Computed properties of YCu3AlSi (P-6m2)

YCu3AlSi was modelled from YRu3AlSi (P-6m2; itself made from YRu3Si2 by substitution) by replacing Ru by Cu.

How was it computed?
PBEsol: plane-wave DFT (VASP), gave the structure
SevenNet-l3i5: machine-learned potential, relaxed for itself
r2SCAN: meta-GGA DFT (our DFT code), relaxed for itself
LDA: plane-wave DFT (our DFT code), relaxed for itself

Computing times, on virtual CPUs of a shared Intel Xeon (Granite Rapids) server
Method | k-points | One run
PBEsol (VASP) | 8×8×10 | not given
LDA (our DFT code) | 8×8×10 | 17 s on 1 CPU
r2SCAN (our DFT code) | 8×8×10 | 44 s on 1 CPU
SevenNet-l3i5 | n/a | under 1 s on 1 CPU
One run is the wall time to compute the 6-atom cell from scratch, at fixed geometry with those k-points, plus any analysis of its bands, orbitals and charges, which differs between methods.

The density of states is a broadened average over interpolated bands, and can be 20% or more from the value at the Fermi level itself.

What does the calculation predict?
Property | PBEsol | SevenNet-l3i5 | r2SCAN | LDA
Formation energy (eV/atom) | −0.399 | −0.365 | −0.397 | −0.413
Volume per atom (Å³) | 14.94 | 15.50 | 15.13 | 14.45
Bulk modulus (GPa) | n/a | 109 | n/a | n/a
Density of states at E_F (states/eV per atom) | 0.39 | n/a | 0.32 | 0.39

It has no band gap in PBEsol.

What is known of its stability?
At 0 K, SevenNet-l3i5 finds it unstable, with imaginary vibration in a supercell of 48 atoms (down to 41i cm⁻¹).

Where are the atoms?
The crystal is hexagonal, P-6m2 (No. 187), with a = 5.211 Å, c = 3.814 Å. Its sites are Al 1c (1/3, 2/3, 0); Si 1e (2/3, 1/3, 0); Y 1a (0, 0, 0); Cu 3k (0.5024, 0.0048, 1/2).